Tetragonal Sm4NiCo2O10 from first principles

The starting structure is that of La4Ni3O10 (I4/mmm), with La replaced by Sm, and the Ni on one of its sites replaced by Co.

Method
VASP relaxed the atoms and the lattice in PBE+U, with PBE PAW potentials (O, Co, Ni_pv, Sm_3), a 520 eV cutoff, Gaussian smearing of 0.05 eV, U = 3.32 eV on Co d, U = 6.2 eV on Ni d and 6×6×6 k-points along the computed cell's own vectors. r2SCAN was run once at that geometry, with no U, from the same starting spins. The spins are collinear and spin–orbit coupling is left out, so no moment has an orbital part. An atom's moment is the part within a sphere round it, so the atoms' moments needn't add up to the cell's. In a test, such moments on V to Ni lay typically 0.2 to 0.4 μB from measured ordered moments.

Computing times, on virtual CPUs of a shared Intel Xeon server
Method | k-points | Work | Runs | Total CPU time
PBE+U (VASP) | 6×6×6 | 1 cell of 17 atoms, relaxed | 11 | 17 h
r2SCAN (VASP) | 6×6×6 | 1 cell of 17 atoms, fixed geometry | 1 | 50 min
A total includes any relaxation, mostly from another method's geometry, and further runs for band edges, spin states, other properties or references, whose cells and meshes can differ.

A machine-learned potential finds that the relaxed structure, once disturbed, distorts and gains about 29 meV per atom or more. The 4f electrons of Sm are frozen in the core, as in Sm³⁺, so no computed moment includes theirs. By Hund's rules the free ion has 0.71 μB, from spin and orbit together, and a crystal's field can lower that. In a metal, r2SCAN tends to overstate moments. The PBE+U formation energy is against the pure elements, each relaxed by the same method but with no U on Co or Ni. It includes the fitted corrections of Wang et al. (2021) that the Materials Project uses: −0.687 eV for each O, −1.638 eV for each Co and −2.541 eV for each Ni. In a test on known compounds, such values lay typically 0.05 eV per atom from measured enthalpies, and over 0.18 in one case of ten. It doesn't show whether the crystal is stable against other compounds.

Structure
The crystal is tetragonal (I4/mmm). Its 17-atom cell in JSON:
{"lattice_angstrom": [[0.0, -3.7838, 0.0], [-3.7838, 0.0, 0.0], [1.8919, -1.8919, -13.6246]], "species": ["O", "O", "O", "O", "O", "O", "O", "O", "O", "O", "Co", "Co", "Ni", "Sm", "Sm", "Sm", "Sm"], "fractional": [[0.2166, 0.7834, 0.5669], [0.7834, 0.2166, 0.4331], [0.3568, 0.1432, 0.2865], [0.1432, 0.3568, 0.7135], [0.6432, 0.8568, 0.7135], [0.8568, 0.6432, 0.2865], [0.0745, 0.9255, 0.851], [0.0, 0.5, 0.0], [0.9255, 0.0745, 0.149], [0.5, 0.0, 0.0], [0.1426, 0.8574, 0.7149], [0.8574, 0.1426, 0.2851], [0.0, 0.0, 0.0], [0.3012, 0.6988, 0.3975], [0.6988, 0.3012, 0.6025], [0.4343, 0.5657, 0.1315], [0.5657, 0.4343, 0.8685]]}

Spin moments in μB, without the 4f electrons of Sm, in the same order of atoms:
PBE+U: 0.00 0.00 −0.03 −0.03 −0.03 −0.03 −0.01 −0.01 −0.01 −0.01 0.27 0.27 1.62 0.00 0.00 0.00 0.00
r2SCAN: 0.00 0.00 −0.02 −0.02 −0.02 −0.02 0.00 0.03 0.00 0.03 0.30 0.30 1.41 0.00 0.00 0.00 0.00

Results
Net spin moment of the 17-atom cell, without the 4f electrons of Sm: PBE+U gives 2.00 μB, r2SCAN gives 2.00 μB
Formation energy: PBE+U gives −2.684 eV/atom
Volume: PBE+U gives 11.47 Å³ per atom

In PBE+U the state given has parallel spins, and no gap or one of under 0.1 eV. Its spins started with sizes of 0.6 μB on Co and 1 μB on Ni. The crystal was relaxed from a start with parallel spins. No other order was tried, so the true one is left open. The same was done from high starting moments on Co and Ni, which ended 17 meV per atom higher, with up to 2.2 μB on Co or Ni. The relaxation kept the symmetry of the atoms and their starting spins. Any distortions of under 0.02 Å were then averaged out.